Relaxed structures: Ag8Cu

The outermost plane of Ag on both faces of a (100) film of Ag8Cu was replaced by Zn, Pd or Au. The film has 18 atoms in its cell. They relaxed, at the in-plane lattice that an earlier step gave it.

A (100) film of Ag8Cu, about 9 Å thick ({731} on the underlying cubic axes), relaxed in PBEsol:
18
Lattice="6.3132 0.0003 0 -0.6082 4.8871 0 0 0 21.8532" pbc="T T F"
Ag 5.142 3.912 6.662
Ag 2.44 2.903 7.08
Ag 0.039 1.571 7.54
Ag 3.705 0.517 7.964
Cu 0.635 4.184 8.621
Ag 4.436 3.017 9.101
Ag 1.848 1.856 9.595
Ag 5.661 0.677 10.143
Ag 2.479 4.446 10.642
Ag 0.008 3.287 11.211
Ag 3.748 2.169 11.71
Ag 1.247 0.99 12.258
Ag 4.364 4.716 12.752
Cu 1.852 3.549 13.233
Ag 5.703 2.329 13.889
Ag 3.056 1.275 14.314
Ag 0.047 4.83 14.773
Ag 3.658 3.821 15.191

A (100) film of Ag8Cu, about 9 Å thick ({731} on the underlying cubic axes), with Zn for the outermost Ag, relaxed in PBEsol:
18
Lattice="6.3132 0.0003 0 -0.6082 4.8871 0 0 0 21.5299" pbc="T T F"
Zn 5.129 4.041 6.773
Ag 2.494 2.916 6.937
Ag 0.003 1.682 7.334
Ag 3.703 0.532 7.807
Cu 0.665 4.207 8.441
Ag 4.414 3 8.99
Ag 1.834 1.858 9.432
Ag 5.675 0.677 9.948
Ag 2.48 4.448 10.486
Ag 0.007 3.285 11.044
Ag 3.733 2.169 11.582
Ag 1.261 0.988 12.098
Ag 4.386 4.734 12.54
Cu 1.822 3.526 13.089
Ag 5.705 2.314 13.723
Ag 3.092 1.164 14.196
Ag -0.007 4.817 14.592
Zn 3.671 3.693 14.757

A (100) film of Ag8Cu, about 9 Å thick ({731} on the underlying cubic axes), with Pd for the outermost Ag, relaxed in PBEsol:
18
Lattice="6.3132 0.0003 0 -0.6082 4.8871 0 0 0 21.5299" pbc="T T F"
Pd 5.144 3.991 6.66
Ag 2.491 2.962 6.936
Ag 0.058 1.645 7.346
Ag 3.726 0.574 7.799
Cu 0.634 4.214 8.448
Ag 4.44 3.023 8.995
Ag 1.848 1.874 9.429
Ag 5.676 0.677 9.953
Ag 2.468 4.458 10.457
Ag 0.018 3.275 11.072
Ag 3.732 2.169 11.577
Ag 1.247 0.972 12.101
Ag 4.36 4.711 12.535
Cu 1.853 3.519 13.082
Ag 5.682 2.272 13.731
Ag 3.038 1.201 14.184
Ag -0.004 4.771 14.594
Pd 3.656 3.743 14.87

A (100) film of Ag8Cu, about 9 Å thick ({731} on the underlying cubic axes), with Au for the outermost Ag, relaxed in PBEsol:
18
Lattice="6.3132 0.0003 0 -0.6082 4.8871 0 0 0 21.5299" pbc="T T F"
Au 5.139 3.943 6.569
Ag 2.487 2.908 6.9
Ag 0.062 1.601 7.327
Ag 3.701 0.521 7.812
Cu 0.653 4.192 8.433
Ag 4.437 2.994 8.983
Ag 1.841 1.864 9.417
Ag 5.677 0.676 9.968
Ag 2.471 4.45 10.471
Ag 0.016 3.283 11.059
Ag 3.731 2.17 11.562
Ag 1.254 0.982 12.112
Ag 4.363 4.74 12.547
Cu 1.834 3.541 13.097
Ag 5.707 2.325 13.718
Ag 3.033 1.245 14.203
Ag -0.001 4.825 14.63
Au 3.661 3.791 14.961
